Relaxed structures: AuSb2

In AuSb2, every Au atom was replaced by Zn, Pd or Pt. Each began in the structure of AuSb2, and the atoms and the lattice relaxed within its symmetry.

AuSb2 (Pa-3), relaxed in LDA (our DFT code):
{"group": "Pa-3", "cell": {"a": 6.625}, "sites": [["Au", "4a", 0, 0, 0], ["Sb", "8c", 0.1249, 0.6249, 0.8751]]}

AuSb2 (Pa-3), relaxed in vdW-DF2 (SIESTA):
{"group": "Pa-3", "cell": {"a": 7.099}, "sites": [["Au", "4a", 0, 0, 0], ["Sb", "8c", 0.1217, 0.6217, 0.8783]]}

ZnSb2 (Pa-3), relaxed in LDA (our DFT code):
{"group": "Pa-3", "cell": {"a": 6.55}, "sites": [["Sb", "8c", 0.1265, 0.6265, 0.8735], ["Zn", "4a", 0, 0, 0]]}

PdSb2 (Pa-3), relaxed in LDA (our DFT code):
{"group": "Pa-3", "cell": {"a": 6.416}, "sites": [["Pd", "4a", 0, 0, 0], ["Sb", "8c", 0.1275, 0.6275, 0.8725]]}

PtSb2 (Pa-3), relaxed in LDA (our DFT code):
{"group": "Pa-3", "cell": {"a": 6.421}, "sites": [["Pt", "4a", 0, 0, 0], ["Sb", "8c", 0.1255, 0.6255, 0.8745]]}

PtSb2 (Pa-3), relaxed in vdW-DF2 (SIESTA):
{"group": "Pa-3", "cell": {"a": 6.837}, "sites": [["Pt", "4a", 0, 0, 0], ["Sb", "8c", 0.1242, 0.6242, 0.8758]]}

PtSb2 (Pa-3), held on the lattice of AuSb2, relaxed in LDA (our DFT code):
{"group": "Pa-3", "cell": {"a": 6.625}, "sites": [["Pt", "4a", 0, 0, 0], ["Sb", "8c", 0.1249, 0.6249, 0.8751]]}
